Relaxed structures: PtNiSi2

In PtNiSi2, every Pt atom was replaced by Co or Rh. Each began in the structure of PtNiSi2, and the atoms and the lattice relaxed within its symmetry.

PtNiSi2 (P4mm), relaxed in AM05 (VASP):
{"group": "P4mm", "cell": {"a": 3.251, "c": 4.847}, "sites": [["Ni", "1a", 0, 0, 0.0034], ["Pt", "1b", 0.5, 0.5, 0.3332], ["Si", "1a", 0, 0, 0.5287], ["Si", "1b", 0.5, 0.5, 0.8383]]}

CoNiSi2 (P4mm), relaxed in r2SCAN (our DFT code):
{"group": "P4mm", "cell": {"a": 3.078, "c": 4.707}, "sites": [["Co", "1b", 0.5, 0.5, 0.3396], ["Ni", "1a", 0, 0, 0.0142], ["Si", "1a", 0, 0, 0.5177], ["Si", "1b", 0.5, 0.5, 0.8321]]}

CoNiSi2 (P4mm), relaxed in PBEsol (our DFT code):
{"group": "P4mm", "cell": {"a": 3.076, "c": 4.706}, "sites": [["Co", "1b", 0.5, 0.5, 0.3391], ["Ni", "1a", 0, 0, 0.0146], ["Si", "1a", 0, 0, 0.5165], ["Si", "1b", 0.5, 0.5, 0.8333]]}

CoNiSi2 (P4mm), relaxed in AM05 (VASP):
{"group": "P4mm", "cell": {"a": 3.064, "c": 4.712}, "sites": [["Co", "1b", 0.5, 0.5, 0.3384], ["Ni", "1a", 0, 0, 0.0154], ["Si", "1a", 0, 0, 0.5173], ["Si", "1b", 0.5, 0.5, 0.8324]]}

RhNiSi2 (P4mm), relaxed in AM05 (VASP):
{"group": "P4mm", "cell": {"a": 3.157, "c": 4.905}, "sites": [["Ni", "1a", 0, 0, 0.9995], ["Rh", "1b", 0.5, 0.5, 0.3371], ["Si", "1a", 0, 0, 0.5292], ["Si", "1b", 0.5, 0.5, 0.8379]]}

CoNiSi2 (P4mm), held on the lattice of PtNiSi2, spin-polarized, relaxed in r2SCAN (our DFT code):
{"group": "P4mm", "cell": {"a": 3.287, "c": 4.831}, "sites": [["Co", "1b", 0.5, 0.5, 0.3382], ["Ni", "1a", 0, 0, 0.0093], ["Si", "1a", 0, 0, 0.5183], ["Si", "1b", 0.5, 0.5, 0.8379]]}

CoNiSi2 (P4mm), held on the lattice of PtNiSi2, spin-polarized, relaxed in PBEsol (our DFT code):
{"group": "P4mm", "cell": {"a": 3.266, "c": 4.845}, "sites": [["Co", "1b", 0.5, 0.5, 0.3441], ["Ni", "1a", 0, 0, 0.0093], ["Si", "1a", 0, 0, 0.5129], ["Si", "1b", 0.5, 0.5, 0.8374]]}

CoNiSi2 (P4mm), held on the lattice of PtNiSi2, spin-polarized, relaxed in AM05 (VASP):
{"group": "P4mm", "cell": {"a": 3.251, "c": 4.847}, "sites": [["Co", "1b", 0.5, 0.5, 0.3437], ["Ni", "1a", 0, 0, 0.0102], ["Si", "1a", 0, 0, 0.514], ["Si", "1b", 0.5, 0.5, 0.8358]]}
